Crystal record: InGaSe2 (P42/m)

This crystal was derived from AuGaSe2 (P42/m) by replacing Au by In.

HSE06: hybrid DFT (VASP), gave the structure
r2SCAN: meta-GGA DFT (VASP), relaxed for itself

Computing times, on virtual CPUs of a shared Intel Xeon server
Method | k-points | One run
HSE06 (VASP) | 3×3×3 | not given
r2SCAN (VASP) | 5×5×4 | not given
rSCAN (GPAW) | 5×5×4 | 5.6 min on 4 CPUs
TASK (VASP) | 5×5×4 | not given
M06-SX (VASP) | 3×3×3 | not given
HSE06+BSE (VASP) | 4×4×4 | not given
One run is the wall time to compute the 8-atom cell from scratch, at fixed geometry with those k-points, plus any analysis of its bands, orbitals and charges, which differs between methods. Semilocal runs correct the energies, forces and stresses of HSE06 (VASP) for a coarse k-mesh, and a single run's time leaves them out. The time of a method with +BSE in its name includes its semilocal bands and screening, but not the run whose gap it borrows.

The cell's proportions changed by 25% as it relaxed. A machine-learned potential finds that this structure, once disturbed, distorts and gains at least 55 meV per atom. Optical values are for the mean permittivity over polarisations, from direct transitions, broadened by 0.1 eV or more, and lack excitons, local fields and phonons. They have a k-mesh of their own, which can leave them a few per cent off. For HSE06 they come from its own bands, often on a coarser mesh. The onset of absorption is not the band gap. In tests on known crystals, it was typically 23% too low in PBEsol and 8% too low in r2SCAN, but 9% too high with the hybrid HSE06. The HSE06 k-mesh is coarse, which can put its gap about 0.05 eV off.

The crystal is tetragonal (P42/m). Its primitive cell in JSON:
{"lattice_angstrom": [[7.1895, 0.0, 0.0], [0.0, 0.0, -7.1895], [0.0, 6.0005, 0.0]], "species": ["Ga", "Ga", "Se", "Se", "Se", "Se", "In", "In"], "fractional": [[0.0, 0.0, 0.25], [0.0, 0.0, 0.75], [0.2392, 0.112, 0.0], [0.7608, 0.888, 0.0], [0.888, 0.2392, 0.5], [0.112, 0.7608, 0.5], [0.0, 0.5, 0.0], [0.5, 0.0, 0.5]]}

At 0 K, PBEsol in the program VASP finds it unstable, with imaginary vibration at the zone centre (down to 30i cm⁻¹).

Band gap (eV): HSE06 gives 2.07, r2SCAN gives 1.47
Formation energy (eV/atom): HSE06 gives −0.480, r2SCAN gives −0.453
Volume per atom (Å³): HSE06 gives 38.77, r2SCAN gives 37.35
Onset of strong absorption (10 per μm), in eV: HSE06 gives 2.58

In HSE06 the gap is indirect; the conduction edge is mainly Ga s and In p. LDA in the program GPAW disagrees on the onset of strong absorption (10 per μm), giving 1.44 eV. PBEsol in the program VASP disagrees on the onset of strong absorption (10 per μm), giving 1.61 eV.

A sample of this composition has been made, with a cell that fits I4/mcm (quoted by Mobarak et al., 1997).